Relaxed structures: Ag2HgGeS2Se2

One point defect at a time was put into Ag2HgGeS2Se2: Se-on-S antisite; S-on-Se antisite. The perfect cell has 32 atoms. Its lattice was held, and the atoms relaxed.

Ag2HgGeS2Se2 (C2), relaxed in HSE06 (our DFT code):
{"group": "C2", "cell": {"a": 13.269, "b": 5.755, "c": 5.77, "beta": 115.12}, "sites": [["Ag", "4c", 0.2497, 0.0083, 0.2841], ["Ge", "2b", 0, 0.9845, 0.5], ["Hg", "2a", 0, 0.4868, 0], ["S", "4c", 0.1101, 0.7705, 0.3796], ["Se", "4c", 0.123, 0.2201, 0.8424]]}

Ag2HgGeS2Se2 (C2), relaxed in LDA (CP2K):
{"group": "C2", "cell": {"a": 12.809, "b": 5.671, "c": 5.714, "beta": 115.92}, "sites": [["Ag", "4c", 0.2479, 0.0154, 0.285], ["Ge", "2b", 0, 0.9811, 0.5], ["Hg", "2a", 0, 0.4768, 0], ["S", "4c", 0.1131, 0.7676, 0.3764], ["Se", "4c", 0.1297, 0.2225, 0.8449]]}

A neutral Se-on-S antisite in Ag2HgGeS2Se2 (C2), 32-atom cell, relaxed in HSE06 (our DFT code):
32
Lattice="2.5355 5.7547 -5.1832 -2.5355 5.7547 5.1832 13.2677 0 0.2187" pbc="T T T"
Ag 5.145 5.802 -3.637
S 3.044 4.438 -3.201
Se 9.767 7.304 -3.052
Ge 1.269 5.653 -2.596
Ge 7.858 8.566 -2.464
S 6.102 7.324 -1.865
S 12.801 4.378 -1.787
Ag 4.048 2.941 -1.432
Ag 4.004 8.688 -1.441
Ag 10.748 5.705 -1.195
Se 2.07 1.259 -0.779
Se 2.017 7.019 -0.801
Se 8.623 4.172 -0.708
Se 8.635 9.924 -0.683
Hg 0.028 2.767 0.008
Hg 6.591 5.686 0.127
Hg 6.602 11.427 0.128
Hg 13.262 8.553 0.222
Se 4.565 4.147 0.901
Se 4.572 9.876 0.884
Se 11.254 1.24 0.988
Se 11.233 7.035 1.038
Ag 2.576 5.825 1.519
Ag 9.359 3.022 1.555
Ag 9.191 8.689 1.602
S 0.495 4.44 1.973
S 7.117 7.313 2.105
Ge -1.255 5.675 2.606
Ge 5.34 8.537 2.693
S 3.581 7.305 3.297
S 10.247 4.448 3.424
Ag 8.127 5.784 3.854

A neutral Se-on-S antisite in Ag2HgGeS2Se2 (C2), 32-atom cell, relaxed in PBEsol (our DFT code):
32
Lattice="2.5362 5.7144 -5.1776 -2.5362 5.7144 5.1776 12.9284 0 0.0508" pbc="T T T"
Ag 5.119 5.769 -3.601
S 3.061 4.414 -3.287
Se 9.613 7.211 -3.15
Ge 1.273 5.585 -2.598
Ge 7.688 8.475 -2.545
S 12.461 4.286 -1.951
S 5.922 7.271 -1.862
Ag 3.876 8.631 -1.585
Ag 3.911 2.942 -1.543
Ag 10.655 5.773 -1.267
Se 8.51 4.247 -0.884
Se 2.054 6.937 -0.776
Se 8.514 9.917 -0.826
Se 2.106 1.219 -0.745
Hg 0.022 2.656 -0.009
Hg 12.922 8.404 0.031
Hg 6.426 5.562 0.086
Hg 6.416 11.249 0.07
Se 4.361 4.086 0.792
Se 4.36 9.753 0.762
Se 10.845 1.309 0.889
Se 10.836 7.052 0.934
Ag 8.958 3.138 1.364
Ag 8.805 8.724 1.427
Ag 2.539 5.807 1.551
S 0.507 4.424 1.878
S 6.958 7.211 2.026
Ge -1.253 5.612 2.609
Ge 5.166 8.449 2.61
S 9.902 4.365 3.261
S 3.394 7.261 3.304
Ag 8 5.836 3.797

A neutral Se-on-S antisite in Ag2HgGeS2Se2 (C2), 32-atom cell, relaxed in r2SCAN (our DFT code):
32
Lattice="2.5416 5.7461 -5.1937 -2.5416 5.7461 5.1937 13.1567 0 0.1493" pbc="T T T"
Ag 5.139 5.831 -3.591
S 3.044 4.443 -3.289
Se 9.731 7.294 -3.134
Ge 1.272 5.611 -2.602
Ge 7.806 8.523 -2.5
S 12.7 4.341 -1.827
S 6.063 7.31 -1.827
Ag 3.988 8.706 -1.581
Ag 4.024 2.982 -1.539
Ag 10.795 5.833 -1.24
Se 2.126 1.228 -0.785
Se 8.63 4.236 -0.846
Se 2.078 6.978 -0.815
Se 8.635 9.948 -0.781
Hg 0.018 2.616 0.002
Hg 6.535 5.545 0.14
Hg 13.151 8.398 0.144
Hg 6.531 11.275 0.152
Se 4.448 9.8 0.843
Se 4.45 4.1 0.875
Se 11.055 1.274 0.994
Se 11.046 7.06 1.046
Ag 9.176 3.191 1.465
Ag 8.996 8.809 1.548
Ag 2.551 5.866 1.578
S 0.482 4.451 1.889
S 7.057 7.284 2.054
Ge -1.26 5.638 2.618
Ge 5.271 8.49 2.666
S 10.14 4.413 3.399
S 3.528 7.293 3.355
Ag 8.143 5.883 3.829

A neutral Se-on-S antisite in Ag2HgGeS2Se2 (C2), 32-atom cell, relaxed in LDA (CP2K):
32
Lattice="2.5153 5.6709 -5.1308 -2.5153 5.6709 5.1308 12.809 0 0.0439" pbc="T T T"
Ag 5.078 5.712 -3.57
S 3.028 4.38 -3.262
Se 9.526 7.154 -3.129
Ge 1.262 5.539 -2.574
Ge 7.618 8.407 -2.532
S 12.345 4.259 -1.94
S 5.872 7.218 -1.849
Ag 3.833 8.555 -1.572
Ag 3.865 2.913 -1.525
Ag 10.57 5.755 -1.25
Se 8.451 4.218 -0.9
Se 2.036 6.878 -0.768
Se 8.446 9.841 -0.835
Se 2.085 1.205 -0.73
Hg 0.018 2.644 -0.007
Hg 12.791 8.332 0.021
Hg 6.385 5.516 0.076
Hg 6.362 11.159 0.058
Se 4.319 9.672 0.748
Se 4.324 4.056 0.777
Se 10.737 1.308 0.889
Se 10.72 7.005 0.943
Ag 8.862 3.12 1.337
Ag 8.711 8.666 1.404
Ag 2.523 5.758 1.532
S 0.499 4.399 1.863
S 6.893 7.151 2.007
Ge -1.245 5.565 2.594
Ge 5.119 8.379 2.578
S 9.808 4.329 3.224
S 3.364 7.212 3.274
Ag 7.93 5.797 3.775

A neutral S-on-Se antisite in Ag2HgGeS2Se2 (C2), 32-atom cell, relaxed in HSE06 (our DFT code):
32
Lattice="2.5355 5.7547 -5.1832 -2.5355 5.7547 5.1832 13.2677 0 0.2187" pbc="T T T"
Ag 5.122 5.784 -3.651
S 3.01 4.431 -3.207
S 9.706 7.314 -3.045
Ge 7.93 8.542 -2.469
Ge 14.52 5.672 -2.37
S 6.154 7.306 -1.882
S 12.754 4.437 -1.765
Ag 4.028 2.925 -1.436
Ag 4.051 8.676 -1.392
Ag 10.561 5.678 -1.266
Se 2.028 1.259 -0.789
Se 2.033 7.016 -0.783
S 8.568 4.14 -0.732
Se 8.673 9.909 -0.67
Hg 0.007 2.81 0.006
Hg 6.618 5.703 0.115
Hg 6.648 11.46 0.135
Hg 13.249 8.555 0.183
Se 4.626 4.131 0.901
Se 4.626 9.909 0.922
Se 11.231 1.283 1.012
Se 11.239 6.994 0.986
Ag 9.192 2.996 1.482
Ag 2.629 5.809 1.545
Ag 9.254 8.669 1.633
S 0.523 4.436 2.002
S 7.144 7.326 2.136
Ge -1.259 5.661 2.583
Ge 5.387 8.578 2.746
S 3.618 7.334 3.325
S 10.239 4.408 3.354
Ag 8.175 5.789 3.892

A neutral S-on-Se antisite in Ag2HgGeS2Se2 (C2), 32-atom cell, relaxed in PBEsol (our DFT code):
32
Lattice="2.5362 5.7144 -5.1776 -2.5362 5.7144 5.1776 12.9284 0 0.0508" pbc="T T T"
Ag 5.02 5.787 -3.671
S 3.021 4.39 -3.246
S 9.551 7.246 -3.149
Ge 7.756 8.469 -2.553
Ge 14.178 5.618 -2.53
S 12.405 4.376 -1.9
S 5.972 7.24 -1.924
Ag 3.958 2.944 -1.497
Ag 10.331 5.656 -1.414
Ag 3.982 8.644 -1.444
Se 2.06 1.262 -0.788
S 8.429 4.13 -0.821
Se 2.063 6.974 -0.772
Se 8.535 9.864 -0.763
Hg 0.006 2.733 0.011
Hg 6.467 5.609 0.038
Hg 12.907 8.448 0.012
Hg 6.484 11.331 0.06
Se 4.427 4.114 0.81
Se 10.87 6.954 0.812
Se 4.425 9.852 0.835
Se 10.852 1.299 0.859
Ag 8.887 3.03 1.355
Ag 2.53 5.796 1.526
Ag 8.974 8.645 1.498
S 0.536 4.387 1.968
S 6.99 7.253 2.022
Ge -1.26 5.606 2.578
Ge 5.216 8.5 2.654
S 9.884 4.353 3.203
S 3.435 7.269 3.276
Ag 7.962 5.797 3.767

A neutral S-on-Se antisite in Ag2HgGeS2Se2 (C2), 32-atom cell, relaxed in r2SCAN (our DFT code):
32
Lattice="2.5416 5.7461 -5.1937 -2.5416 5.7461 5.1937 13.1567 0 0.1493" pbc="T T T"
Ag 5.067 5.838 -3.636
S 3.009 4.426 -3.268
S 9.661 7.305 -3.114
Ge 7.88 8.514 -2.508
Ge 14.413 5.642 -2.442
S 6.105 7.298 -1.879
S 12.656 4.416 -1.796
Ag 4.034 2.985 -1.506
Ag 10.514 5.697 -1.361
Ag 4.054 8.721 -1.449
Se 2.082 1.251 -0.816
S 8.55 4.14 -0.797
Se 2.087 6.995 -0.801
Se 8.67 9.904 -0.736
Hg 0.006 2.692 0.009
Hg 6.56 5.611 0.083
Hg 13.134 8.435 0.107
Hg 6.601 11.351 0.118
Se 4.522 4.118 0.885
Se 11.075 6.977 0.939
Se 4.521 9.892 0.907
Se 11.059 1.288 0.983
Ag 9.058 3.088 1.452
Ag 2.571 5.853 1.577
Ag 9.13 8.723 1.605
S 0.517 4.425 1.961
S 7.083 7.315 2.072
Ge -1.262 5.631 2.586
Ge 5.323 8.547 2.714
S 10.126 4.393 3.328
S 3.562 7.322 3.344
Ag 8.14 5.858 3.827

A neutral S-on-Se antisite in Ag2HgGeS2Se2 (C2), 32-atom cell, relaxed in LDA (CP2K):
32
Lattice="2.5153 5.6709 -5.1308 -2.5153 5.6709 5.1308 12.809 0 0.0439" pbc="T T T"
Ag 4.991 5.73 -3.642
S 2.992 4.365 -3.213
S 9.463 7.197 -3.117
Ge 14.047 5.58 -2.514
Ge 7.684 8.407 -2.534
S 12.294 4.346 -1.897
S 5.921 7.188 -1.912
Ag 3.908 2.913 -1.48
Ag 10.239 5.613 -1.401
Ag 3.934 8.562 -1.434
Se 2.038 1.248 -0.776
S 8.357 4.097 -0.825
Se 2.039 6.917 -0.759
Se 8.453 9.788 -0.758
Hg 0.006 2.725 0.012
Hg 6.42 5.571 0.038
Hg 12.786 8.398 0.008
Hg 6.423 11.259 0.058
Se 10.749 1.294 0.845
Se 4.389 4.082 0.794
Se 10.768 6.901 0.797
Se 4.386 9.77 0.816
Ag 8.807 2.999 1.331
Ag 2.519 5.741 1.51
Ag 8.892 8.569 1.475
S 0.529 4.36 1.954
S 6.922 7.197 2.008
Ge -1.251 5.566 2.555
Ge 5.165 8.436 2.624
S 9.793 4.323 3.161
S 3.401 7.222 3.241
Ag 7.879 5.741 3.739
